Orthorhombic PtNiSi from first principles

PtNiSi was built from PtPdSi (Amm2; itself made from Pd2Si by substitution) by replacing Pd by Ni.

Method
PBEsol: plane-wave DFT (VASP), gave the structure
MACE-MPA-0: machine-learned potential, relaxed for itself

Computing times, on virtual CPUs of a shared server
Method | k-points | One run
PBEsol (VASP) | 8×5×5 | 2.8 min on 2 CPUs
MACE-MPA-0 | n/a | under 1 s on 1 CPU
One run is the wall time to compute the 9-atom cell from scratch, at fixed geometry with those k-points, plus any analysis of its bands, orbitals and charges, which differs between methods.

The density of states is a broadened average over interpolated bands, and can be 20% or more from the value at the Fermi level itself. The properties listed below are for a state with no moment on Ni.

Properties
Method | Formation energy (eV/atom) | Volume per atom (Å³) | Bulk modulus (GPa) | Density of states at E_F (states/eV per atom)
PBEsol | −0.640 | 12.86 | n/a | 0.24
MACE-MPA-0 | −0.575 | 13.23 | 182 | n/a

It has no band gap in PBEsol, and the states at the Fermi level are mainly Ni d and Pt d.

Stability
At 0 K, MACE-MPA-0 finds no imaginary vibration in a supercell of 18 atoms.

Structure
The crystal is orthorhombic (Amm2). Its primitive cell in fractional coordinates:
a, b, c = 3.394, 6.325, 6.325 Å; α, β, γ = 121.57°, 90°, 90°
Si 0 0.6733 0.3526
Si 0 0.3526 0.6733
Si 0.5 0.9902 0.9902
Ni 0 0.7471 0.7471
Ni 0.5 0.9637 0.6027
Ni 0.5 0.6027 0.9637
Pt 0 0.9902 0.2707
Pt 0 0.2707 0.9902
Pt 0.5 0.4094 0.4094